Relaxed structures: Ag3In

The amount of Pb in Ag3In was varied, by putting it in place of one In atom in cells of 24 and 16 atoms. In each cell the atoms and the lattice relaxed.

Ag3In (C2/m), relaxed in r2SCAN (VASP):
{"group": "C2/m", "cell": {"a": 12.527, "b": 3.102, "c": 9.949, "beta": 128.94}, "sites": [["Ag", "4i", 0.1191, 0, 0.6811], ["Ag", "4i", 0.1272, 0.5, 0.4402], ["Ag", "4i", 0.1406, 0, 0.202], ["In", "4i", 0.1107, 0.5, 0.9292]]}

Pb substituting for In in Ag3In (C2/m), 16.7% Pb, relaxed in r2SCAN (VASP):
24
Lattice="6.2516 4.641 -0.1831 -6.2516 4.641 0.1831 0.3139 4.641 7.8862" pbc="T T T"
In 4.478 6.157 0.419
Pb -1.828 4.641 0.58
In -1.773 7.766 0.602
Ag 0.606 3.074 1.626
Ag 0.606 6.208 1.626
Ag 0.636 9.282 1.607
Ag 2.892 4.641 2.425
Ag 2.884 7.7 2.512
Ag -3.368 6.224 2.695
Ag 5.238 6.191 3.293
Ag -1.027 4.641 3.544
Ag -1.013 7.732 3.476
Ag 1.338 6.161 4.383
Ag 1.339 9.282 4.389
Ag -4.913 7.762 4.566
Ag 3.675 7.728 5.292
Ag -2.564 9.282 5.392
Ag -2.576 6.196 5.475
Ag -0.256 7.707 6.217
Ag -0.256 10.857 6.217
Ag -0.271 4.641 6.29
In 2.048 6.205 7.264
In 2.078 9.282 7.299
In -4.204 7.718 7.448

Pb substituting for In in Ag3In (C2/m), 16.7% Pb, relaxed in PBE (VASP):
24
Lattice="6.2999 4.7075 -0.1763 -6.2999 4.7075 0.1763 0.3274 4.7075 7.9752" pbc="T T T"
In 4.52 6.249 0.435
Pb -1.836 4.708 0.586
In -1.779 7.874 0.611
Ag 0.618 3.123 1.646
Ag 0.618 6.292 1.646
Ag 0.649 9.415 1.63
Ag 2.922 4.708 2.462
Ag 2.909 7.807 2.545
Ag -3.391 6.315 2.722
Ag 5.288 6.282 3.338
Ag -1.012 7.84 3.514
Ag -1.032 4.708 3.579
Ag 1.354 6.246 4.435
Ag 1.353 9.415 4.44
Ag -4.946 7.876 4.611
Ag 3.706 7.838 5.352
Ag -2.573 9.415 5.45
Ag -2.593 6.285 5.528
Ag -0.253 7.813 6.285
Ag -0.253 11.017 6.285
Ag -0.275 4.708 6.356
In 2.071 6.291 7.346
In 2.096 9.415 7.378
In -4.229 7.832 7.522

Pb substituting for In in Ag3In (C2/m), 25% Pb, relaxed in r2SCAN (VASP):
16
Lattice="-0.0196 -6.0488 -0.0081 6.3645 -1.4926 -0.0163 0.5447 1.5237 8.0578" pbc="T T T"
Pb 4.439 -6.015 0.492
In 4.823 -2.991 0.658
Ag 0.813 -3.045 1.717
Ag 0.861 0.016 1.724
Ag 3.101 -4.485 2.679
Ag 3.098 -1.552 2.68
Ag 5.442 -6.043 3.515
Ag 5.479 -2.999 3.515
Ag 1.423 -3.02 4.516
Ag 1.485 0.015 4.494
Ag 3.805 -4.509 5.447
Ag 3.8 -1.492 5.471
Ag 6.125 -6.058 6.268
Ag 6.129 -2.951 6.263
In 2.113 -3.007 7.405
In 2.183 -0.005 7.423

Pb substituting for In in Ag3In (C2/m), 25% Pb, relaxed in PBE (VASP):
16
Lattice="-0.009 -6.1492 -0.0033 6.433 -1.5286 -0.1077 0.4305 1.5421 8.0545" pbc="T T T"
Pb 4.564 -6.134 0.452
In 4.726 -3.06 0.524
Ag 0.723 -3.079 1.7
Ag 0.764 0 1.698
Ag 3.05 -4.572 2.606
Ag 3.047 -1.573 2.619
Ag 5.457 -3.059 3.426
Ag 5.439 -6.155 3.454
Ag 1.398 -3.073 4.505
Ag 1.449 0.008 4.481
Ag 3.809 -4.594 5.396
Ag 3.803 -1.531 5.438
Ag 6.172 -6.171 6.204
Ag 6.176 -3.021 6.189
In 2.107 -3.062 7.423
In 2.153 -0.006 7.431
